Relaxed structures: FeAl

Biaxial strain was applied to FeAl in the (001) plane. Positive strain is tensile. The atoms and the rest of the lattice relaxed, so that the only stress is the imposed one.

FeAl (Pm-3m), -1.2% biaxial strain in the (001) plane, spin-polarized, relaxed in PBE (VASP):
{"group": "P4/mmm", "cell": {"a": 2.839, "c": 2.911}, "sites": [["Al", "1a", 0, 0, 0], ["Fe", "1d", 0.5, 0.5, 0.5]]}

FeAl (Pm-3m), -1.2% biaxial strain in the (001) plane, spin-polarized, relaxed in PBEsol (Quantum ESPRESSO):
{"group": "P4/mmm", "cell": {"a": 2.811, "c": 2.884}, "sites": [["Al", "1a", 0, 0, 0], ["Fe", "1d", 0.5, 0.5, 0.5]]}

FeAl (Pm-3m), -1.2% biaxial strain in the (001) plane, spin-polarized, relaxed in LDA (CP2K):
{"group": "P4/mmm", "cell": {"a": 2.777, "c": 2.846}, "sites": [["Al", "1a", 0, 0, 0], ["Fe", "1d", 0.5, 0.5, 0.5]]}

FeAl (Pm-3m), +1.2% biaxial strain in the (001) plane, spin-polarized, relaxed in PBE (VASP):
{"group": "P4/mmm", "cell": {"a": 2.908, "c": 2.838}, "sites": [["Al", "1a", 0, 0, 0], ["Fe", "1d", 0.5, 0.5, 0.5]]}

FeAl (Pm-3m), +1.2% biaxial strain in the (001) plane, spin-polarized, relaxed in PBEsol (Quantum ESPRESSO):
{"group": "P4/mmm", "cell": {"a": 2.879, "c": 2.812}, "sites": [["Al", "1a", 0, 0, 0], ["Fe", "1d", 0.5, 0.5, 0.5]]}

FeAl (Pm-3m), +1.2% biaxial strain in the (001) plane, spin-polarized, relaxed in LDA (CP2K):
{"group": "P4/mmm", "cell": {"a": 2.845, "c": 2.777}, "sites": [["Al", "1a", 0, 0, 0], ["Fe", "1d", 0.5, 0.5, 0.5]]}

FeAl (Pm-3m), +2.4% biaxial strain in the (001) plane, spin-polarized, relaxed in PBE (VASP):
{"group": "P4/mmm", "cell": {"a": 2.943, "c": 2.803}, "sites": [["Al", "1a", 0, 0, 0], ["Fe", "1d", 0.5, 0.5, 0.5]]}

FeAl (Pm-3m), +2.4% biaxial strain in the (001) plane, spin-polarized, relaxed in PBEsol (Quantum ESPRESSO):
{"group": "P4/mmm", "cell": {"a": 2.914, "c": 2.777}, "sites": [["Al", "1a", 0, 0, 0], ["Fe", "1d", 0.5, 0.5, 0.5]]}

FeAl (Pm-3m), +2.4% biaxial strain in the (001) plane, spin-polarized, relaxed in r2SCAN (VASP) (doubtful):
{"group": "P4/mmm", "cell": {"a": 2.917, "c": 2.769}, "sites": [["Al", "1a", 0, 0, 0], ["Fe", "1d", 0.5, 0.5, 0.5]]}

FeAl (Pm-3m), +2.4% biaxial strain in the (001) plane, spin-polarized, relaxed in LDA (CP2K):
{"group": "P4/mmm", "cell": {"a": 2.878, "c": 2.745}, "sites": [["Al", "1a", 0, 0, 0], ["Fe", "1d", 0.5, 0.5, 0.5]]}

FeAl (Pm-3m), +2.4% biaxial strain in the (001) plane, other dimensions held, spin-polarized, relaxed in PBE (VASP):
{"group": "P4/mmm", "cell": {"a": 2.943, "c": 2.874}, "sites": [["Al", "1a", 0, 0, 0], ["Fe", "1d", 0.5, 0.5, 0.5]]}

FeAl (Pm-3m), +2.4% biaxial strain in the (001) plane, other dimensions held, spin-polarized, relaxed in PBEsol (Quantum ESPRESSO):
{"group": "P4/mmm", "cell": {"a": 2.914, "c": 2.845}, "sites": [["Al", "1a", 0, 0, 0], ["Fe", "1d", 0.5, 0.5, 0.5]]}

FeAl (Pm-3m), +2.4% biaxial strain in the (001) plane, other dimensions held, spin-polarized, relaxed in LDA (CP2K):
{"group": "P4/mmm", "cell": {"a": 2.878, "c": 2.811}, "sites": [["Al", "1a", 0, 0, 0], ["Fe", "1d", 0.5, 0.5, 0.5]]}
